Relaxed structures: MgCd2STe2

The amount of Al in strained MgCd2STe2 was varied, by putting it in place of one Cd atom (next to 2 S and 2 Te) in cells of 30 and 12 atoms. In each cell the atoms and the lattice normal to the strained plane relaxed.

MgCd2STe2 (Imm2), under +2% of biaxial strain in the (100) plane ({100} on the underlying tetragonal axes), relaxed in PBE (GPAW):
{"group": "Imm2", "cell": {"a": 4.4, "b": 4.603, "c": 19.095}, "sites": [["Cd", "2b", 0, 0.5, 0.3337], ["Cd", "2b", 0, 0.5, 0.6508], ["Mg", "2b", 0, 0.5, 0.0139], ["S", "2a", 0, 0, 0.5797], ["Te", "2a", 0, 0, 0.2444], ["Te", "2a", 0, 0, 0.9275]]}

Al substituting for Cd (next to 2 S and 2 Te) in MgCd2STe2 (Imm2), under +2% of biaxial strain in the (100) plane ({100} on the underlying tetragonal axes), 10% Al, relaxed in PBE (GPAW):
30
Lattice="4.6087 0 8.7421 9.2042 0 -4.364 2.2977 9.5473 -6.553" pbc="T T T"
S 11.503 8.038 -8.732
Te 9.229 4.877 -6.602
Mg 6.901 9.269 -6.55
Mg 11.589 9.274 -6.552
Cd 9.181 6.687 -4.407
S 11.786 7.9 -4.37
S 6.876 8.024 -4.365
Cd 4.589 6.718 -4.342
Cd 11.484 3.209 -2.258
Cd 2.3 3.153 -2.189
Te 9.206 4.917 -2.179
Mg 6.844 9.253 -2.183
Mg 11.567 9.253 -2.176
Cd 6.927 3.209 -2.1
Te 4.597 4.963 -2.061
Te 2.267 1.326 -0.025
Te 6.94 1.326 0.03
Te 11.533 1.445 -0.028
Al 4.603 6.683 0.003
Cd 9.23 6.687 0.049
Cd 13.822 6.718 -0.016
S 6.625 7.9 0.011
S 11.535 8.024 0.007
Te 4.61 4.963 2.067
Cd 6.907 3.153 2.195
Cd 11.51 3.214 2.192
Te 9.182 4.877 2.244
Mg 6.822 9.274 2.194
Te 6.908 1.3 4.374
Te 11.487 1.445 4.411

Al substituting for Cd (next to 2 S and 2 Te) in MgCd2STe2 (Imm2), under +2% of biaxial strain in the (100) plane ({100} on the underlying tetragonal axes), 25% Al, relaxed in PBE (GPAW):
12
Lattice="-4.6062 0 -4.307 4.6006 0 -4.3011 2.3003 -9.5473 -2.1506" pbc="T T T"
Te -0.018 -8.204 -6.517
Al 2.298 -2.904 -6.455
S 0.327 -1.662 -6.453
Te 4.613 -8.204 -6.392
Cd -0.003 -6.406 -4.304
Cd 4.601 -6.272 -4.301
Te -2.276 -4.567 -4.262
Te 2.271 -4.567 -4.346
Mg -0.003 -0.327 -4.304
Mg 4.601 -0.349 -4.301
Cd 2.3 -2.613 -2.151
S -0.333 -1.662 -2.156
